Relaxed structures: In2Hf2O7

Films of In2Hf2O7 with (010) faces were cut to different thicknesses. Each has the bulk's composition, and bare surfaces. Indices refer to the conventional cell of the ordered crystal (C2/m). The in-plane lattice was held at the bulk's, and all atoms relaxed.

The (010) surface of In2Hf2O7 (C2/m), 4.5 Å film, relaxed in PBEsol (VASP):
11
Lattice="5.4691 0 0 -1.1335 6.6571 0 0 0 16.4732" pbc="T T F"
O 4.233 1.552 6.569
O 0.103 5.106 6.569
In 0 0 6.68
O 1.48 0.554 8.237
Hf 3.167 1.662 8.237
O 2.168 3.329 8.237
Hf 1.168 4.995 8.237
O 2.856 6.103 8.237
In 0 0 9.793
O 4.233 1.552 9.904
O 0.103 5.106 9.904

The (010) surface of In2Hf2O7 (C2/m), 9.0 Å film, relaxed in PBEsol (VASP):
22
Lattice="5.4691 0 0 -1.1335 6.6571 0 0 0 20.9896" pbc="T T F"
O 4.14 1.436 6.425
O 0.196 5.221 6.425
In 0 0 6.71
O 2.168 3.329 7.806
Hf 3.075 1.646 8.071
Hf 1.261 5.011 8.071
O 1.425 0.491 8.333
O 2.91 6.166 8.333
O 4.156 1.863 9.685
O 0.18 4.795 9.685
In 0 0 9.996
In -0.567 3.329 10.994
O 0.747 1.466 11.305
O 3.589 5.191 11.305
O 3.477 2.838 12.656
O 0.859 3.819 12.656
Hf 1.827 1.682 12.919
Hf 2.508 4.975 12.919
O 2.735 0 13.183
In -0.567 3.329 14.28
O 0.763 1.893 14.564
O 3.573 4.765 14.564

The (010) surface of In2Hf2O7 (C2/m), 13.5 Å film, relaxed in PBEsol (VASP):
33
Lattice="5.4691 0 0 -1.1335 6.6571 0 0 0 25.506" pbc="T T F"
O 4.157 1.458 6.429
O 0.179 5.199 6.429
In 0 0 6.673
O 2.168 3.329 7.775
Hf 3.066 1.648 8.066
Hf 1.269 5.009 8.066
O 1.421 0.483 8.299
O 2.914 6.174 8.299
O 4.076 1.856 9.727
O 0.26 4.801 9.727
In 0 0 9.951
In -0.567 3.329 10.997
O 0.789 1.542 11.141
O 3.546 5.115 11.141
O 2.735 0 12.753
Hf 1.884 1.712 12.753
O 3.513 2.93 12.753
O 0.822 3.727 12.753
Hf 2.452 4.945 12.753
O 0.789 1.542 14.365
O 3.546 5.115 14.365
In -0.567 3.329 14.509
In 0 0 15.555
O 4.076 1.856 15.779
O 0.26 4.801 15.779
O 1.421 0.483 17.207
O 2.914 6.174 17.207
Hf 3.066 1.648 17.44
Hf 1.269 5.009 17.44
O 2.168 3.329 17.731
In 0 0 18.833
O 4.157 1.458 19.077
O 0.179 5.199 19.077
